Relaxed structures: Ba2CoN2

Films of Ba2CoN2 with (010) faces were cut to different thicknesses. Each has the bulk's composition, and bare surfaces. Indices refer to the conventional cell of the ordered crystal (C2/m). The in-plane lattice was held at the bulk's, and all atoms relaxed.

Ba2CoN2 (C2/m), spin-polarized, relaxed in r2SCAN:
{"group": "C2/m", "cell": {"a": 11.779, "b": 5.669, "c": 7.747, "beta": 128.24}, "sites": [["Ba", "4i", 0.0688, 0, 0.3018], ["Ba", "4i", 0.1911, 0.5, 0.0939], ["Co", "4i", 0.1209, 0.5, 0.6313], ["N", "4i", 0.0219, 0.5, 0.3375], ["N", "4i", 0.192, 0, 0.1137]]}

The (010) surface of Ba2CoN2 (C2/m), 5.6 Å film, spin-polarized, relaxed in PBEsol:
20
Lattice="9.1426 0.0002 0 -0.3903 7.59 0 0 0 15.7987" pbc="T T F"
Ba 1.612 0.844 6.359
Ba 5.107 2.144 6.406
Ba 3.645 5.447 6.406
Ba 7.14 6.747 6.359
N 2.636 3.176 6.824
N 6.117 4.414 6.824
N 8.799 2.395 6.896
N -0.047 5.196 6.896
Co 0.921 3.709 6.961
Co 7.831 3.881 6.961
Co 3.455 0.086 8.838
Co 5.297 7.504 8.838
N 4.72 1.401 8.903
N 4.033 6.19 8.903
N 1.74 0.619 8.975
N 7.012 6.971 8.975
Ba 8.411 1.652 9.393
Ba 2.764 2.951 9.439
Ba 5.988 4.639 9.439
Ba 0.341 5.938 9.393

The (010) surface of Ba2CoN2 (C2/m), 5.6 Å film, spin-polarized, relaxed in r2SCAN (doubtful):
20
Lattice="9.2609 0.0091 0 -0.3879 7.7389 0 0 0 15.7987" pbc="T T F"
Ba 1.647 0.904 6.301
Ba 7.226 6.844 6.301
Ba 5.185 2.198 6.421
Ba 3.688 5.55 6.421
N 8.906 2.478 6.853
N 2.649 3.249 6.856
Co 0.931 3.782 6.893
Co 7.942 3.966 6.893
N 6.224 4.499 6.856
N -0.033 5.27 6.853
Co 3.505 0.092 8.906
N 1.788 0.625 8.943
N 4.792 1.406 8.946
N 4.081 6.343 8.946
N 7.085 7.123 8.943
Co 5.368 7.656 8.906
Ba 8.512 1.685 9.377
Ba 0.361 6.063 9.377
Ba 2.789 2.97 9.497
Ba 6.084 4.778 9.497

The (010) surface of Ba2CoN2 (C2/m), 8.4 Å film, spin-polarized, relaxed in PBEsol:
30
Lattice="9.1426 0.0002 0 -0.3903 7.59 0 0 0 18.5975" pbc="T T F"
Ba 1.643 0.765 6.499
Ba 5.086 2.103 6.479
Ba 3.666 5.487 6.479
Ba 7.109 6.825 6.499
N 8.818 2.392 6.636
N 2.645 3.165 6.588
N 6.107 4.425 6.588
N -0.065 5.198 6.636
Co 0.927 3.713 6.657
Co 7.825 3.878 6.657
Co 3.456 0.108 9.299
N 1.716 0.65 9.299
N 4.737 1.418 9.299
Ba 8.408 1.797 9.299
Ba 2.694 3.123 9.299
Ba 6.059 4.467 9.299
Ba 0.345 5.793 9.299
N 4.015 6.172 9.299
N 7.036 6.94 9.299
Co 5.296 7.483 9.299
Co 0.927 3.713 11.94
Co 7.825 3.878 11.94
N 8.818 2.392 11.962
N 2.645 3.165 12.009
N 6.107 4.425 12.009
N -0.065 5.198 11.962
Ba 1.643 0.765 12.099
Ba 5.086 2.103 12.118
Ba 3.666 5.487 12.118
Ba 7.109 6.825 12.099

The (010) surface of Ba2CoN2 (C2/m), 11.2 Å film, spin-polarized, relaxed in PBEsol:
40
Lattice="9.1426 0.0002 0 -0.3903 7.59 0 0 0 21.3962" pbc="T T F"
Ba 1.636 0.781 6.45
Ba 5.085 2.11 6.473
Ba 3.667 5.48 6.473
Ba 7.117 6.81 6.45
N 8.815 2.392 6.725
N 2.641 3.174 6.678
N 6.112 4.416 6.678
N -0.062 5.198 6.725
Co 0.925 3.713 6.765
Co 7.827 3.878 6.765
Co 3.454 0.09 9.123
N 1.707 0.624 9.136
N 4.709 1.417 9.15
N 4.043 6.173 9.15
N 7.045 6.966 9.136
Co 5.298 7.5 9.123
Ba 8.422 1.788 9.33
Ba 0.33 5.802 9.33
Ba 2.68 3.086 9.366
Ba 6.072 4.504 9.366
Ba 1.696 0.709 12.031
Ba 7.056 6.881 12.031
Ba 5.096 2.007 12.067
Ba 3.656 5.583 12.067
N 8.81 2.378 12.247
N -0.057 5.212 12.247
N 2.669 3.171 12.26
Co 0.922 3.705 12.273
Co 7.83 3.885 12.273
N 6.083 4.419 12.26
Co 3.451 0.083 14.632
Co 5.302 7.508 14.632
N 1.736 0.621 14.719
N 4.704 1.403 14.671
N 4.048 6.187 14.671
N 7.017 6.969 14.719
Ba 8.434 1.685 14.923
Ba 2.741 3.015 14.946
Ba 6.012 4.576 14.946
Ba 0.319 5.905 14.923

The (010) surface of Ba2CoN2 (C2/m), 11.2 Å film, spin-polarized, relaxed in r2SCAN:
40
Lattice="9.2609 0.0091 0 -0.3879 7.7389 0 0 0 21.3962" pbc="T T F"
Ba 1.661 0.852 6.325
Ba 7.212 6.896 6.325
Ba 5.168 2.172 6.433
Ba 3.705 5.576 6.433
N 2.654 3.236 6.648
N 6.219 4.512 6.648
N 8.919 2.473 6.669
Co 0.932 3.786 6.7
Co 7.941 3.962 6.7
N -0.046 5.275 6.669
Co 3.502 0.094 9.142
N 1.76 0.629 9.111
N 7.113 7.119 9.111
Co 5.371 7.654 9.142
N 4.786 1.429 9.167
N 4.087 6.319 9.167
Ba 8.51 1.803 9.286
Ba 2.718 3.111 9.338
Ba 6.155 4.637 9.338
Ba 0.363 5.945 9.286
Ba 1.719 0.763 12.058
Ba 5.187 2.08 12.11
Ba 3.686 5.668 12.11
Ba 7.154 6.985 12.058
N 8.911 2.454 12.229
N -0.039 5.294 12.229
N 2.676 3.245 12.285
Co 0.935 3.78 12.255
Co 7.938 3.968 12.255
N 6.197 4.503 12.285
Co 3.505 0.088 14.696
N 1.783 0.638 14.748
N 4.778 1.41 14.727
N 4.095 6.338 14.727
N 7.09 7.11 14.748
Co 5.368 7.66 14.696
Ba 8.53 1.711 14.963
Ba 0.343 6.037 14.963
Ba 2.775 3.022 15.072
Ba 6.098 4.726 15.072
